Tetragonal Er5Ni2Bi from first principles

The starting structure is Materials Project mp-1213249.

VASP relaxed the atoms and the lattice in PBE, with PBE PAW potentials (Ni_pv, Er_3, Bi), a 520 eV cutoff, Gaussian smearing of 0.1 eV and 5×5×5 k-points along the computed cell's own vectors. The spins are collinear and spin–orbit coupling is left out, so no moment has an orbital part. An atom's moment is the part within a sphere round it, so the atoms' moments needn't add up to the cell's.

Computing times, on virtual CPUs of a shared server
Method | k-points | Work | Runs | Total CPU time
PBE (VASP) | 5×5×5 | 1 cell of 16 atoms, relaxed | 5 | 9.3 h
A total includes any relaxation, mostly from another method's geometry, and further runs for band edges, spin states, other properties or references, whose cells and meshes can differ.

The 4f electrons of Er are frozen in the core, as in Er³⁺, so no computed moment includes theirs. By Hund's rules the free ion has 9 μB, from spin and orbit together, and a crystal's field can lower that. The PBE formation energy is against the pure elements, each relaxed by the same method, and has no fitted corrections. In a test on known compounds, such values lay typically 0.05 eV per atom from measured enthalpies, and over 0.18 in one case of ten. It doesn't show whether the crystal is stable against other compounds.

Property | Method and value
Net spin moment of the 16-atom cell, without the 4f electrons of Er | PBE gives 0.00 μB
Formation energy | PBE gives −0.472 eV/atom
Volume | PBE gives 24.32 Å³ per atom

In PBE the state given has no atom with a moment of 0.1 μB or more, and no gap or one of under 0.1 eV. Its spins started with sizes of 1.5 μB on Ni. The crystal was first relaxed from a start with parallel spins, and two other patterns of signs were then tried at that geometry. Both ended with much the same moments as the first. An order that wasn't tried may lie lower. The relaxation kept the symmetry of the atoms and their starting spins. Any distortions of under 0.02 Å were then averaged out.

The crystal is tetragonal, I4/mcm (No. 140), with a = 7.602 Å, c = 13.466 Å. These and the sites are of the conventional cell, and the computed one has 16 atoms.

Element | Site | Position | Spin moment in PBE, without the 4f electrons of Er (μB)
Ni | 8h | 0.3679, 0.1321, 0 | 0.00
Er | 4c | 0, 0, 0 | 0.00
Er | 16l | 0.1561, 0.3439, 0.1333 | 0.00
Bi | 4a | 0, 0, 1/4 | 0.00